Crystal record: Ba4Co6MoO16 (Fmm2)

The starting structure is that of Sr4Al6WO16 (I-43m), with Al replaced by Co, W replaced by Mo, and Sr replaced by Ba.

Method
VASP relaxed the atoms and the lattice in PBE+U, with PBE PAW potentials (O, Co, Mo_pv, Ba_sv_GW), a 520 eV cutoff, Gaussian smearing of 0.05 eV, U = 3.32 eV on Co d, U = 4.38 eV on Mo d and 3×3×3 k-points along the computed cell's own vectors. r2SCAN was run once at that geometry, with no U, from the same starting spins. The spins are collinear and spin–orbit coupling is left out, so no moment has an orbital part. An atom's moment is the part within a sphere round it, so the atoms' moments needn't add up to the cell's. In a test, such moments on V to Ni lay typically 0.2 to 0.4 μB from measured ordered moments. In a test, a search of spin orders like the one below ended with antiparallel spins for three in four known antiferromagnets, and with parallel ones for seven in eight ferromagnets.

Computing times, on virtual CPUs of a shared server
Method | k-points | Work | Runs | Total CPU time
PBE+U (VASP) | 3×3×3 | 1 cell of 27 atoms, relaxed | 46 | 50 h
r2SCAN (VASP) | 3×3×3 | 1 cell of 27 atoms, fixed geometry | 1 | 2.3 h
A total includes any relaxation, mostly from another method's geometry, and further runs for band edges, spin states, other properties or references, whose cells and meshes can differ.

A machine-learned potential finds that the relaxed structure, once disturbed, distorts and gains about 8 meV per atom or more. The PBE+U formation energy is against the pure elements, each relaxed by the same method but with no U on Co or Mo. It includes the fitted corrections of Wang et al. (2021) that the Materials Project uses: −0.687 eV for each O, −1.638 eV for each Co and −3.202 eV for each Mo. In a test on known compounds, such values lay typically 0.05 eV per atom from measured enthalpies, and over 0.18 in one case of ten. It doesn't show whether the crystal is stable against other compounds.

Structure
The crystal is orthorhombic (Fmm2). Its 27-atom cell in POSCAR format:
Ba4Co6MoO16
1.0
-4.9907 4.9907 4.9985
4.9907 -4.9907 4.9985
4.9892 4.9892 -4.9985
O Co Mo Ba
16 6 1 4
Direct
0.0018 0.6669 0.3363
0.6635 0.3321 0.3297
0.0024 0.3338 0.6703
0.6674 0.6674 0.3309
0.6655 0.3306 0.6637
0.3338 0.0024 0.6703
0.3366 0.3366 0.6691
0.6669 0.0018 0.3363
0.6682 0.3388 0
0.3321 0.6635 0.3297
0.3388 0.6682 0
0.7922 0.7922 0.795
0.2016 0.9965 0
0.9965 0.2016 0
0.9972 0.9972 0.205
0.3306 0.6655 0.6637
0.2526 0.5015 0.7508
0.7481 0.2481 0.5
0.5015 0.2526 0.7508
0.7507 0.5018 0.2492
0.2481 0.7481 0.5
0.5018 0.7507 0.2492
0.9969 0.9969 0
0.5043 0.0034 0
0.0033 0.0033 0.5091
0.4942 0.4942 0.4909
0.0034 0.5043 0

Spin moments in μB, in the same order of atoms:
PBE+U: −0.04 0.31 0.31 0.00 0.05 −0.31 0.00 0.05 0.00 −0.31 0.00 0.00 0.00 0.00 0.00 −0.04 2.87 2.94 −2.87 2.87 −2.94 −2.87 0.00 0.00 0.00 0.00 0.00
r2SCAN: −0.05 0.35 0.35 0.00 0.06 −0.35 0.00 0.06 0.00 −0.35 0.00 0.00 0.00 0.00 0.00 −0.05 2.77 2.86 −2.78 2.77 −2.86 −2.78 0.00 0.00 0.00 0.00 0.00

Results
Net spin moment of the 27-atom cell: PBE+U gives 0.00 μB, r2SCAN gives 0.00 μB
Formation energy: PBE+U gives −2.063 eV/atom
Volume: PBE+U gives 18.44 Å³ per atom

In PBE+U the state given has antiparallel spins that cancel, and a gap at the computed k-points. Its spins started with sizes of 4 μB on Co. The crystal was first relaxed from a start with parallel spins, and two other patterns of signs were then tried at that geometry. The lower lay 236 meV per atom of Co below the first state, so it was relaxed in its turn and is the one given. The first had parallel spins, with a net moment of 23.04 μB for this cell. An order that wasn't tried may lie lower. The relaxation kept the symmetry of the atoms and their starting spins. Any distortions of under 0.02 Å were then averaged out. The crystal started in the space group I-43m and ended in Fmm2. That change may belong to this one state at 0 K, and need not be seen in a sample.